Computed properties of NbNiGe (P63mc)

This crystal was built from ZrNiGe (P63mc) by replacing Zr by Nb.

The geometry is from r2SCAN (our DFT code, 500 eV cutoff) under symmetry constraints. Values from the hybrid HSE06 (our DFT code) follow a separate relaxation.

Computing times, on virtual CPUs of a shared AMD EPYC server
Method | k-points | One run
r2SCAN (our DFT code) | 11×11×6 | 38 s on 1 CPU
MS-B86bl (VASP) | 11×11×6 | not given
r2SCAN+rVV10 (our DFT code) | 11×11×6 | 34 s on 1 CPU
HSE06 (our DFT code) | 9×9×5 | 65 s on 4 CPUs
One run is the wall time to compute the 6-atom cell from scratch, at fixed geometry with those k-points, plus any analysis of its bands, orbitals and charges, which differs between methods.

The properties listed below are for a state with no moment on Ni. The plasma energy is the unscreened one, from the bands' slopes on the Fermi surface, which was sampled on a fine grid of its own, and not on the k-mesh. It is not the plasmon's energy, which is shifted by transitions between bands. Among metals that have been measured, Drude fits to optical data mostly come within 10% of such values for simple and noble metals. They are up to about 40% lower for transition metals and their compounds, and lower still for strongly correlated ones. The mean over directions is a root mean square, and can be far from the value in any one direction: here the values in the basal plane and along c differ by a factor of up to 3.1. The resistivity is only the part that phonons cause in a perfect, ordered crystal, by the Boltzmann equation with harmonic phonons and no thermal expansion. In tests, half of 74 compounds measured 1.1 to 2 times r2SCAN's value, or 1.2 to 2.1 times PBEsol's, in part from their defects. A quarter measured more, carbides often several times as much, and a few about a third less than was computed. The mean over directions is the inverse of the mean conductivity, and is near a polycrystal's value. HSE06 tends to make a metal's bands too wide and its moments too large, so a GGA is often nearer to measurement.

{"space_group": "P63mc (No. 186)", "abc_angstrom": [4.092, 4.092, 5.982], "angles": [90, 90, 120], "sites": [["Ni", "2b", 0.3333, 0.6667, 0.1735], ["Ge", "2b", 0.6667, 0.3333, 0.2609], ["Nb", "2a", 0, 0, 0.0033]]}

Property | r2SCAN | HSE06
Formation energy (eV/atom) | −0.438 | −0.511
Volume per atom (Å³) | 14.45 | 14.29
Resistivity from phonons at 300 K (mean over directions), in μΩ cm | 45.7 | n/a
Drude plasma energy (mean over directions), in eV | 2.73 | n/a

It has no band gap in r2SCAN, and the states at the Fermi level are mainly Nb d and Ni d. It has none in HSE06 either.

At 0 K, r2SCAN finds no imaginary vibration in a supercell of 192 atoms.